Crystal record: RbCs2Cu3P2 (R-3m)

This crystal was derived from RbK2Cu3As2 (R-3m) by replacing As by P, then replacing K by Cs.

Method
HSE06: hybrid DFT (our DFT code), gave the structure
r2SCAN: meta-GGA DFT (our DFT code), relaxed for itself
PET-OMat-S+D3(BJ): machine-learned potential, relaxed for itself
TPSS: meta-GGA DFT (VASP), at the HSE06 geometry

Computing times, on virtual CPUs of a shared AMD EPYC server
Method | k-points | One run
HSE06 (our DFT code) | 6×6×6 | 50 s on 6 CPUs
HSE06 (VASP) | 3×3×3 | not given
r2SCAN (our DFT code) | 6×6×6 | 55 s on 1 CPU
TPSS (VASP) | 6×6×6 | not given
TASK (GPAW) | 6×6×6 | not given
DD-r2SCANH (VASP) | 3×3×3 | not given
PET-OMat-S+D3(BJ) | n/a | under 1 s on 1 CPU
One run is the wall time to compute the 8-atom cell from scratch, at fixed geometry with those k-points, plus any analysis of its bands, orbitals and charges, which differs between methods. One run of DD-r2SCANH (VASP) leaves out the run for its permittivity. Semilocal runs correct the energies, forces and stresses of HSE06 (VASP) for a coarse k-mesh, and a single run's time leaves them out.

The formation energy's elemental references include orthorhombic P.

Structure
data_RbCs2Cu3P2
_symmetry_space_group_name_H-M 'R-3m'
_symmetry_Int_Tables_number 166
_cell_length_a 6.282
_cell_length_b 6.282
_cell_length_c 20.333
_cell_angle_alpha 90
_cell_angle_beta 90
_cell_angle_gamma 120
loop_
_atom_site_label
_atom_site_fract_x
_atom_site_fract_y
_atom_site_fract_z
Cs1 0 0 0.4071
Cu1 0 0.5 0.5
P1 0 0 0.2319
Rb1 0 0 0

Stability
At 0 K, PBEsol in our DFT code finds no imaginary vibration at the zone centre, though PET-OMat-S+D3(BJ) finds almost no stiffness against one strain.

Properties
Band gap (eV): HSE06 gives 2.06, r2SCAN gives 1.43, TPSS gives 1.30
Formation energy (eV/atom): HSE06 gives −0.353, r2SCAN gives −0.364, PET-OMat-S+D3(BJ) gives −0.226
Volume per atom (Å³): HSE06 gives 28.95, r2SCAN gives 28.26, PET-OMat-S+D3(BJ) gives 27.02
Harmonic-mean electron mass (m_e): r2SCAN gives 0.524
Harmonic-mean hole mass (m_e): HSE06 gives 0.96, r2SCAN gives 1.08

In HSE06 the gap is nearly direct.